Relaxed structures: GaAs

In GaAs, one Ga atom in 18 was replaced by Be, Si or Fe. All runs used one cell of 36 atoms, in which the atoms and the lattice relaxed.

Be substituting for Ga in GaAs (P63mc), 1 in 18, relaxed in PBEsol (GPAW):
{"group": "R3m", "cell": {"a": 11.941, "c": 19.776}, "sites": [["As", "3a", 0, 0, 0.0979], ["As", "3a", 0, 0, 0.4312], ["As", "3a", 0, 0, 0.7732], ["As", "9b", 0.2064, 0.1032, 0.9283], ["As", "9b", 0.2219, 0.4438, 0.931], ["As", "9b", 0.2221, 0.4442, 0.2649], ["As", "18c", 0.0002, 0.3343, 0.4311], ["Be", "3a", 0, 0, 0.8884], ["Ga", "3a", 0, 0, 0.2219], ["Ga", "3a", 0, 0, 0.5557], ["Ga", "9b", 0.2171, 0.1086, 0.723], ["Ga", "9b", 0.2214, 0.1107, 0.0525], ["Ga", "9b", 0.2219, 0.4438, 0.0553], ["Ga", "18c", 0.0048, 0.3359, 0.556]]}

Si substituting for Ga in GaAs (P63mc), 1 in 18, relaxed in PBEsol (GPAW):
{"group": "R3m", "cell": {"a": 12.048, "c": 19.791}, "sites": [["As", "3a", 0, 0, 0.1009], ["As", "3a", 0, 0, 0.4311], ["As", "3a", 0, 0, 0.7647], ["As", "9b", 0.2175, 0.1087, 0.2624], ["As", "9b", 0.2215, 0.1108, 0.9319], ["As", "9b", 0.2217, 0.1109, 0.5976], ["As", "18c", 0.0002, 0.3323, 0.4304], ["Ga", "3a", 0, 0, 0.5558], ["Ga", "3a", 0, 0, 0.8894], ["Ga", "9b", 0.2205, 0.1103, 0.3883], ["Ga", "9b", 0.2216, 0.4432, 0.7237], ["Ga", "9b", 0.2216, 0.1108, 0.7223], ["Ga", "18c", 0.0014, 0.3346, 0.2218], ["Si", "3a", 0, 0, 0.2226]]}

Fe substituting for Ga in GaAs (P63mc), 1 in 18, spin-polarized, relaxed in PBEsol (GPAW):
{"group": "R3m", "cell": {"a": 12.001, "c": 19.824}, "sites": [["As", "3a", 0, 0, 0.0973], ["As", "3a", 0, 0, 0.4309], ["As", "3a", 0, 0, 0.7685], ["As", "9b", 0.2146, 0.1073, 0.9301], ["As", "9b", 0.2221, 0.4442, 0.931], ["As", "9b", 0.2221, 0.1111, 0.5976], ["As", "18c", 0.0005, 0.3337, 0.431], ["Fe", "3a", 0, 0, 0.8884], ["Ga", "3a", 0, 0, 0.2217], ["Ga", "3a", 0, 0, 0.5554], ["Ga", "9b", 0.2203, 0.1102, 0.7222], ["Ga", "9b", 0.2219, 0.4439, 0.7214], ["Ga", "9b", 0.2222, 0.4444, 0.0555], ["Ga", "18c", 0.0019, 0.3345, 0.5557]]}
